Relaxed structures: Na4Be4AsP3

Hydrostatic pressure was applied to Na4Be4AsP3. The atoms and the lattice relaxed at each pressure.

Na4Be4AsP3 (I4mm), relaxed in r2SCAN+D4:
{"group": "I4mm", "cell": {"a": 5.349, "c": 13.364}, "sites": [["As", "2a", 0, 0, 0.1514], ["Be", "8c", 0.2452, 0.2452, 0.7514], ["Na", "2a", 0, 0, 0.4251], ["Na", "2a", 0, 0, 0.925], ["Na", "4b", 0, 0.5, 0.073], ["P", "2a", 0, 0, 0.6574], ["P", "4b", 0, 0.5, 0.3448]]}

Na4Be4AsP3 (I4mm), at 3 GPa, relaxed in r2SCAN:
{"group": "I4mm", "cell": {"a": 5.292, "c": 13.108}, "sites": [["As", "2a", 0, 0, 0.1501], ["Be", "8c", 0.2454, 0.2454, 0.7514], ["Na", "2a", 0, 0, 0.4268], ["Na", "2a", 0, 0, 0.9257], ["Na", "4b", 0, 0.5, 0.0718], ["P", "2a", 0, 0, 0.6557], ["P", "4b", 0, 0.5, 0.3463]]}

Na4Be4AsP3 (I4mm), at 3 GPa, relaxed in PBEsol:
{"group": "I4mm", "cell": {"a": 5.263, "c": 13.093}, "sites": [["As", "2a", 0, 0, 0.1503], ["Be", "8c", 0.2453, 0.2453, 0.7515], ["Na", "2a", 0, 0, 0.4271], ["Na", "2a", 0, 0, 0.926], ["Na", "4b", 0, 0.5, 0.0714], ["P", "2a", 0, 0, 0.6557], ["P", "4b", 0, 0.5, 0.3462]]}

Na4Be4AsP3 (I4mm), at 3 GPa, relaxed in r2SCAN+D4:
{"group": "I4mm", "cell": {"a": 5.28, "c": 13.059}, "sites": [["As", "2a", 0, 0, 0.1498], ["Be", "8c", 0.2454, 0.2454, 0.7514], ["Na", "2a", 0, 0, 0.427], ["Na", "2a", 0, 0, 0.9257], ["Na", "4b", 0, 0.5, 0.0716], ["P", "2a", 0, 0, 0.6554], ["P", "4b", 0, 0.5, 0.3466]]}

Na4Be4AsP3 (I4mm), at 6 GPa, relaxed in r2SCAN:
{"group": "I4mm", "cell": {"a": 5.231, "c": 12.878}, "sites": [["As", "2a", 0, 0, 0.1488], ["Be", "8c", 0.2456, 0.2456, 0.7514], ["Na", "2a", 0, 0, 0.4279], ["Na", "2a", 0, 0, 0.926], ["Na", "4b", 0, 0.5, 0.071], ["P", "2a", 0, 0, 0.6542], ["P", "4b", 0, 0.5, 0.3477]]}

Na4Be4AsP3 (I4mm), at 6 GPa, relaxed in PBEsol:
{"group": "I4mm", "cell": {"a": 5.202, "c": 12.856}, "sites": [["As", "2a", 0, 0, 0.149], ["Be", "8c", 0.2455, 0.2455, 0.7515], ["Na", "2a", 0, 0, 0.4282], ["Na", "2a", 0, 0, 0.9263], ["Na", "4b", 0, 0.5, 0.0706], ["P", "2a", 0, 0, 0.6541], ["P", "4b", 0, 0.5, 0.3477]]}

Na4Be4AsP3 (I4mm), at 6 GPa, relaxed in r2SCAN+D4:
{"group": "I4mm", "cell": {"a": 5.219, "c": 12.838}, "sites": [["As", "2a", 0, 0, 0.1486], ["Be", "8c", 0.2456, 0.2456, 0.7514], ["Na", "2a", 0, 0, 0.428], ["Na", "2a", 0, 0, 0.926], ["Na", "4b", 0, 0.5, 0.071], ["P", "2a", 0, 0, 0.6539], ["P", "4b", 0, 0.5, 0.3479]]}

Na4Be4AsP3 (I4mm), at 9 GPa, relaxed in r2SCAN:
{"group": "I4mm", "cell": {"a": 5.177, "c": 12.696}, "sites": [["As", "2a", 0, 0, 0.1479], ["Be", "8c", 0.2457, 0.2457, 0.7514], ["Na", "2a", 0, 0, 0.4285], ["Na", "2a", 0, 0, 0.9262], ["Na", "4b", 0, 0.5, 0.0706], ["P", "2a", 0, 0, 0.653], ["P", "4b", 0, 0.5, 0.3487]]}

Na4Be4AsP3 (I4mm), at 9 GPa, relaxed in PBEsol:
{"group": "I4mm", "cell": {"a": 5.148, "c": 12.672}, "sites": [["As", "2a", 0, 0, 0.1479], ["Be", "8c", 0.2457, 0.2457, 0.7515], ["Na", "2a", 0, 0, 0.4288], ["Na", "2a", 0, 0, 0.9265], ["Na", "4b", 0, 0.5, 0.0702], ["P", "2a", 0, 0, 0.6528], ["P", "4b", 0, 0.5, 0.3488]]}

Na4Be4AsP3 (I4mm), at 9 GPa, relaxed in r2SCAN+D4:
{"group": "I4mm", "cell": {"a": 5.166, "c": 12.66}, "sites": [["As", "2a", 0, 0, 0.1476], ["Be", "8c", 0.2457, 0.2457, 0.7514], ["Na", "2a", 0, 0, 0.4285], ["Na", "2a", 0, 0, 0.9262], ["Na", "4b", 0, 0.5, 0.0706], ["P", "2a", 0, 0, 0.6528], ["P", "4b", 0, 0.5, 0.349]]}
